Magnetic moments of CsGd2Ag3Te5 (Cmcm)

The starting structure is Materials Project mp-1190455.

Method
VASP relaxed the atoms and the lattice in PBE+U, with PBE PAW potentials (Ag, Te, Cs_sv, Gd), a 520 eV cutoff, Gaussian smearing of 0.05 eV, U = 6 eV on Gd f and 5×5×1 k-points along the computed cell's own vectors. The spins are collinear and spin–orbit coupling is left out, so no moment has an orbital part. An atom's moment is the part within a sphere round it, so the atoms' moments needn't add up to the cell's. In a test, a search of spin orders like the one below ended with antiparallel spins for three in four known antiferromagnets, and with parallel ones for seven in eight ferromagnets.

Computing times, on virtual CPUs of a shared Intel Xeon server
Method | k-points | Work | Runs | Total CPU time
PBE+U (VASP) | 5×5×1 | 1 cell of 22 atoms, relaxed | 6 | 19 h
A total includes any relaxation, mostly from another method's geometry, and further runs for band edges, spin states, other properties or references, whose cells and meshes can differ.

The PBE+U formation energy is against the pure elements, each relaxed by the same method. It includes the fitted corrections of Wang et al. (2021) that the Materials Project uses: −0.422 eV for each Te. In a test on known compounds, such values lay typically 0.05 eV per atom from measured enthalpies, and over 0.18 in one case of ten. It doesn't show whether the crystal is stable against other compounds.

Structure
The crystal is orthorhombic (Cmcm). Its 22-atom cell in JSON:
{"lattice_angstrom": [[2.3077, -8.2334, 0.0], [2.3077, 8.2334, 0.0], [0.0, 0.0, 18.7793]], "species": ["Ag", "Ag", "Ag", "Ag", "Ag", "Ag", "Te", "Te", "Te", "Te", "Te", "Te", "Te", "Te", "Te", "Te", "Cs", "Cs", "Gd", "Gd", "Gd", "Gd"], "fractional": [[0.8414, 0.1586, 0.25], [0.1586, 0.8414, 0.75], [0.0851, 0.9149, 0.4674], [0.9149, 0.0851, 0.5326], [0.0851, 0.9149, 0.0326], [0.9149, 0.0851, 0.9674], [0.0629, 0.9371, 0.8818], [0.9371, 0.0629, 0.1182], [0.0629, 0.9371, 0.6182], [0.9371, 0.0629, 0.3818], [0.6765, 0.3235, 0.4277], [0.3235, 0.6765, 0.5723], [0.6765, 0.3235, 0.0723], [0.3235, 0.6765, 0.9277], [0.2472, 0.7528, 0.25], [0.7528, 0.2472, 0.75], [0.5589, 0.4411, 0.25], [0.4411, 0.5589, 0.75], [0.6908, 0.3092, 0.9066], [0.3092, 0.6908, 0.0934], [0.6908, 0.3092, 0.5934], [0.3092, 0.6908, 0.4066]]}

Spin moments in μB, in the same order of atoms:
PBE+U: 0.00 0.00 0.00 0.00 0.00 0.00 −0.02 0.02 0.02 −0.02 0.00 0.00 0.00 0.00 0.00 0.00 0.00 0.00 6.89 −6.89 −6.89 6.89

Results
Property | Method and value
Net spin moment of the 22-atom cell | PBE+U gives 0.00 μB
Formation energy | PBE+U gives −1.081 eV/atom
Volume | PBE+U gives 32.44 Å³ per atom

In PBE+U the state given has antiparallel spins that cancel, and a gap at the computed k-points. Its spins started with sizes of 7 μB on Gd. The crystal was first relaxed from a start with parallel spins, and two other patterns of signs were then tried at that geometry. The lower lay 1 meV per atom of Gd below the first state, so it was relaxed in its turn and is the one given. The first had parallel spins, with a net moment of 28.00 μB for this cell. So small a difference leaves the true order open. The relaxation kept the symmetry of the atoms and their starting spins. Any distortions of under 0.02 Å were then averaged out.

Experiment
The measured lattice constant a is 4.552 Å at 293 K (Meng et al., 2014), while PBE+U gives 4.615 Å. The measured lattice constant b is 16.255 Å at 293 K (Meng et al., 2014), while PBE+U gives 16.467 Å. The measured lattice constant c is 18.552 Å at 293 K (Meng et al., 2014), while PBE+U gives 18.779 Å.